Crystal record: SrCr4O8 (R-3m)

The starting structure is that of CaNi4O8 (R-3m), with Ni replaced by Cr, and Ca replaced by Sr.

Method
VASP relaxed the atoms and the lattice in PBE+U, with PBE PAW potentials (O, Cr_pv, Sr_sv), a 520 eV cutoff, Gaussian smearing of 0.05 eV, U = 3.7 eV on Cr d and 5×5×5 k-points along the computed cell's own vectors. r2SCAN was run once at that geometry, with no U, from the same starting spins. Its potential for Cr has the 3p shell in the core. The spins are collinear and spin–orbit coupling is left out, so no moment has an orbital part. An atom's moment is the part within a sphere round it, so the atoms' moments needn't add up to the cell's. In a test, such moments on V to Ni lay typically 0.2 to 0.4 μB from measured ordered moments. In a test, a search of spin orders like the one below ended with antiparallel spins for three in four known antiferromagnets, and with parallel ones for seven in eight ferromagnets.

Computing times, on virtual CPUs of a shared server
Method | k-points | Work | Runs | Total CPU time
PBE+U (VASP) | 5×5×5 | 1 cell of 13 atoms, relaxed | 6 | 5.8 h
r2SCAN (VASP) | 5×5×5 | 1 cell of 13 atoms, fixed geometry | 1 | 21 min
A total includes any relaxation, mostly from another method's geometry, and further runs for band edges, spin states, other properties or references, whose cells and meshes can differ.

In a metal, r2SCAN tends to overstate moments. The PBE+U formation energy is against the pure elements, each relaxed by the same method but with no U on Cr. It includes the fitted corrections of Wang et al. (2021) that the Materials Project uses: −0.687 eV for each O and −1.999 eV for each Cr. In a test on known compounds, such values lay typically 0.05 eV per atom from measured enthalpies, and over 0.18 in one case of ten. It doesn't show whether the crystal is stable against other compounds.

Results
Net spin moment of the 13-atom cell: PBE+U gives 10.00 μB, r2SCAN gives 10.00 μB
Formation energy: PBE+U gives −2.356 eV/atom
Volume: PBE+U gives 13.91 Å³ per atom

In PBE+U the state given has parallel spins, and no gap or one of under 0.1 eV. Its spins started with sizes of 4 μB on Cr. The crystal was first relaxed from a start with parallel spins, and two other patterns of signs were then tried at that geometry. The first state is the one given. The nearest other had antiparallel spins that cancel, and lay within 1 meV per atom of Cr of it, above or below. So small a difference leaves the true order open. The relaxation kept the symmetry of the atoms and their starting spins. Any distortions of under 0.02 Å were then averaged out.

Structure
The crystal is trigonal (R-3m). Its 13-atom cell in POSCAR format:
SrCr4O8
1.0
2.9607 1.7094 5.9549
-2.9607 1.7094 5.9549
0 -3.4187 5.9549
O Cr Sr
8 4 1
Direct
0.2803 0.2803 0.2803
0.7197 0.7197 0.7197
0.773 0.2814 0.773
0.227 0.227 0.7186
0.227 0.7186 0.227
0.7186 0.227 0.227
0.2814 0.773 0.773
0.773 0.773 0.2814
0 0 0
0.5 0 0.5
0 0.5 0.5
0.5 0.5 0
0.5 0.5 0.5

Spin moments in μB, in the same order of atoms:
PBE+U: −0.17 −0.17 −0.07 −0.07 −0.07 −0.07 −0.07 −0.07 2.87 2.57 2.57 2.57 0.00
r2SCAN: −0.12 −0.12 −0.03 −0.03 −0.03 −0.03 −0.03 −0.03 2.75 2.50 2.50 2.50 0.00